Relaxed structures: CoAu8

Films of CoAu8 with (100) faces were cut to different thicknesses. Each has the bulk's composition, and bare surfaces. Indices refer to the conventional cell of the ordered crystal (I4/mmm). On the cubic axes of the simpler crystal in which Co and Au aren't told apart, (100) is of the type {110}. The in-plane lattice was held at the bulk's, and all atoms relaxed.

CoAu8 (I4/mmm), spin-polarized, not the ground state, relaxed in PBEsol:
{"group": "I4/mmm", "cell": {"a": 8.676, "c": 3.925}, "sites": [["Au", "8h", 0.1614, 0.1614, 0.5], ["Au", "8i", 0, 0.3291, 0], ["Co", "2a", 0, 0, 0]]}

CoAu8 (I4/mmm), spin-polarized, not the ground state, relaxed in r2SCAN+rVV10:
{"group": "I4/mmm", "cell": {"a": 8.737, "c": 3.946}, "sites": [["Au", "8h", 0.1613, 0.1613, 0.5], ["Au", "8i", 0, 0.3293, 0], ["Co", "2a", 0, 0, 0]]}

The (100) surface of CoAu8 (I4/mmm), 4.3 Å film, spin-polarized, not the ground state, relaxed in r2SCAN:
9
Lattice="3.9749 0 0 0 8.7823 0 0 0 15.9656" pbc="T T F"
Au 0 0 6.58
Au 0 3.024 6.562
Au 0 5.759 6.562
Au 1.987 1.518 7.983
Co 1.987 4.391 7.983
Au 1.987 7.265 7.983
Au 0 0 9.385
Au 0 3.024 9.404
Au 0 5.759 9.404

The (100) surface of CoAu8 (I4/mmm), 4.3 Å film, spin-polarized, not the ground state, relaxed in PBEsol:
9
Lattice="3.9246 0 0 0 8.6757 0 0 0 15.9656" pbc="T T F"
Au 0 0 6.592
Au 0 2.982 6.587
Au 0 5.694 6.587
Au 1.962 1.502 7.983
Co 1.962 4.338 7.983
Au 1.962 7.173 7.983
Au 0 0 9.374
Au 0 2.982 9.378
Au 0 5.694 9.378

The (100) surface of CoAu8 (I4/mmm), 8.7 Å film, spin-polarized, not the ground state, relaxed in r2SCAN:
18
Lattice="3.9749 0 0 0 8.7823 0 0 0 20.3035" pbc="T T F"
Au 0 0 6.639
Au 0 3.034 6.557
Au 0 5.748 6.557
Au 1.987 1.536 7.853
Co 1.987 4.391 7.858
Au 1.987 7.247 7.853
Au 0 2.952 9.411
Au 0 5.83 9.411
Au 0 0 9.51
Au 1.987 4.391 10.793
Au 1.987 1.439 10.892
Au 1.987 7.343 10.892
Co 0 0 12.445
Au 0 2.855 12.45
Au 0 5.927 12.45
Au 1.987 1.357 13.747
Au 1.987 4.391 13.665
Au 1.987 7.425 13.747

The (100) surface of CoAu8 (I4/mmm), 8.7 Å film, spin-polarized, not the ground state, relaxed in PBEsol:
18
Lattice="3.9246 0 0 0 8.6757 0 0 0 20.3035" pbc="T T F"
Au 0 2.997 6.61
Au 0 5.679 6.61
Au 0 0 6.671
Au 1.962 1.516 7.893
Co 1.962 4.338 7.943
Au 1.962 7.16 7.893
Au 0 2.92 9.414
Au 0 5.756 9.414
Au 0 0 9.508
Au 1.962 4.338 10.795
Au 1.962 1.418 10.89
Au 1.962 7.258 10.89
Co 0 0 12.36
Au 0 2.822 12.41
Au 0 5.854 12.41
Au 1.962 4.338 13.633
Au 1.962 1.341 13.693
Au 1.962 7.335 13.693

The (100) surface of CoAu8 (I4/mmm), 13.0 Å film, spin-polarized, not the ground state, relaxed in r2SCAN:
27
Lattice="3.9749 0 0 0 8.7823 0 0 0 24.6414" pbc="T T F"
Au 0 3.036 6.552
Au 0 5.747 6.552
Au 0 0 6.654
Au 1.987 1.53 7.875
Co 1.987 4.391 7.892
Au 1.987 7.252 7.875
Au 0 2.965 9.376
Au 0 5.818 9.376
Au 0 0 9.497
Au 1.987 4.391 10.826
Au 1.987 1.425 10.898
Au 1.987 7.357 10.898
Co 0 0 12.321
Au 0 2.889 12.321
Au 0 5.893 12.321
Au 1.987 1.425 13.743
Au 1.987 7.357 13.743
Au 1.987 4.391 13.816
Au 0 0 15.145
Au 0 2.965 15.265
Au 0 5.818 15.265
Co 1.987 4.391 16.749
Au 1.987 1.53 16.766
Au 1.987 7.252 16.766
Au 0 0 17.987
Au 0 3.036 18.089
Au 0 5.747 18.089

The (100) surface of CoAu8 (I4/mmm), 13.0 Å film, spin-polarized, not the ground state, relaxed in PBEsol:
27
Lattice="3.9246 0 0 0 8.6757 0 0 0 24.6414" pbc="T T F"
Au 0 2.997 6.617
Au 0 5.678 6.617
Au 0 0 6.687
Au 1.962 1.516 7.917
Au 1.962 7.159 7.917
Co 1.962 4.338 7.967
Au 0 2.928 9.406
Au 0 5.748 9.406
Au 0 0 9.51
Au 1.962 4.338 10.841
Au 1.962 1.407 10.917
Au 1.962 7.269 10.917
Co 0 0 12.321
Au 0 2.858 12.321
Au 0 5.818 12.321
Au 1.962 1.407 13.724
Au 1.962 7.269 13.724
Au 1.962 4.338 13.8
Au 0 0 15.131
Au 0 2.928 15.235
Au 0 5.748 15.235
Au 1.962 1.516 16.725
Co 1.962 4.338 16.674
Au 1.962 7.159 16.725
Au 0 0 17.955
Au 0 2.997 18.024
Au 0 5.678 18.024

The (100) surface of CoAu8 (I4/mmm), 17.4 Å film, spin-polarized, not the ground state, relaxed in r2SCAN:
36
Lattice="3.9749 0 0 0 8.7823 0 0 0 28.9793" pbc="T T F"
Au 0 3.035 6.502
Au 0 5.748 6.502
Au 0 0 6.605
Au 1.987 1.532 7.825
Co 1.987 4.391 7.822
Au 1.987 7.25 7.825
Au 0 2.961 9.341
Au 0 5.821 9.341
Au 0 0 9.458
Au 1.987 4.391 10.775
Au 1.987 1.433 10.865
Au 1.987 7.349 10.865
Co 0 0 12.29
Au 0 2.906 12.311
Au 0 5.876 12.311
Au 1.987 1.42 13.699
Au 1.987 7.362 13.699
Au 1.987 4.391 13.794
Au 0 0 15.186
Au 0 2.971 15.28
Au 0 5.811 15.28
Au 1.987 1.485 16.668
Co 1.987 4.391 16.69
Au 1.987 7.298 16.668
Au 0 2.958 18.114
Au 0 5.825 18.114
Au 0 0 18.204
Au 1.987 4.391 19.521
Au 1.987 1.43 19.639
Au 1.987 7.353 19.639
Co 0 0 21.157
Au 0 2.859 21.154
Au 0 5.924 21.154
Au 1.987 4.391 22.375
Au 1.987 1.356 22.477
Au 1.987 7.426 22.477

The (100) surface of CoAu8 (I4/mmm), 17.4 Å film, spin-polarized, not the ground state, relaxed in PBEsol:
36
Lattice="3.9246 0 0 0 8.6757 0 0 0 28.9793" pbc="T T F"
Au 0 2.997 6.605
Au 0 5.679 6.605
Au 0 0 6.673
Au 1.962 1.516 7.905
Co 1.962 4.338 7.941
Au 1.962 7.159 7.905
Au 0 2.929 9.402
Au 0 5.746 9.402
Au 0 0 9.499
Au 1.962 4.338 10.839
Au 1.962 1.41 10.907
Au 1.962 7.266 10.907
Co 0 0 12.311
Au 0 2.858 12.335
Au 0 5.818 12.335
Au 1.962 1.399 13.71
Au 1.962 7.277 13.71
Au 1.962 4.338 13.808
Au 0 0 15.172
Au 0 2.939 15.269
Au 0 5.736 15.269
Au 1.962 1.48 16.644
Au 1.962 7.196 16.644
Co 1.962 4.338 16.668
Au 0 0 18.141
Au 0 2.928 18.072
Au 0 5.748 18.072
Au 1.962 4.338 19.48
Au 1.962 1.408 19.577
Au 1.962 7.267 19.577
Co 0 0 21.038
Au 0 2.821 21.074
Au 0 5.854 21.074
Au 1.962 4.338 22.306
Au 1.962 1.341 22.374
Au 1.962 7.335 22.374

The (100) surface of CoAu8 (I4/mmm), 17.4 Å film, spin-polarized, not the ground state, relaxed in r2SCAN+rVV10:
36
Lattice="3.9461 0 0 0 8.737 0 0 0 28.9793" pbc="T T F"
Au 0 3.014 6.533
Au 0 5.723 6.533
Au 0 0 6.62
Au 1.973 1.518 7.865
Co 1.973 4.369 7.855
Au 1.973 7.219 7.865
Au 0 2.948 9.365
Au 0 5.789 9.365
Au 0 0 9.474
Au 1.973 4.369 10.799
Au 1.973 1.426 10.882
Au 1.973 7.311 10.882
Co 0 0 12.3
Au 0 2.891 12.321
Au 0 5.846 12.321
Au 1.973 1.414 13.704
Au 1.973 7.323 13.704
Au 1.973 4.369 13.796
Au 0 0 15.183
Au 0 2.954 15.275
Au 0 5.783 15.275
Au 1.973 1.477 16.658
Co 1.973 4.369 16.68
Au 1.973 7.26 16.658
Au 0 2.942 18.098
Au 0 5.795 18.098
Au 0 0 18.18
Au 1.973 4.369 19.505
Au 1.973 1.421 19.615
Au 1.973 7.316 19.615
Co 0 0 21.124
Au 0 2.85 21.114
Au 0 5.887 21.114
Au 1.973 1.355 22.447
Au 1.973 4.369 22.359
Au 1.973 7.382 22.447
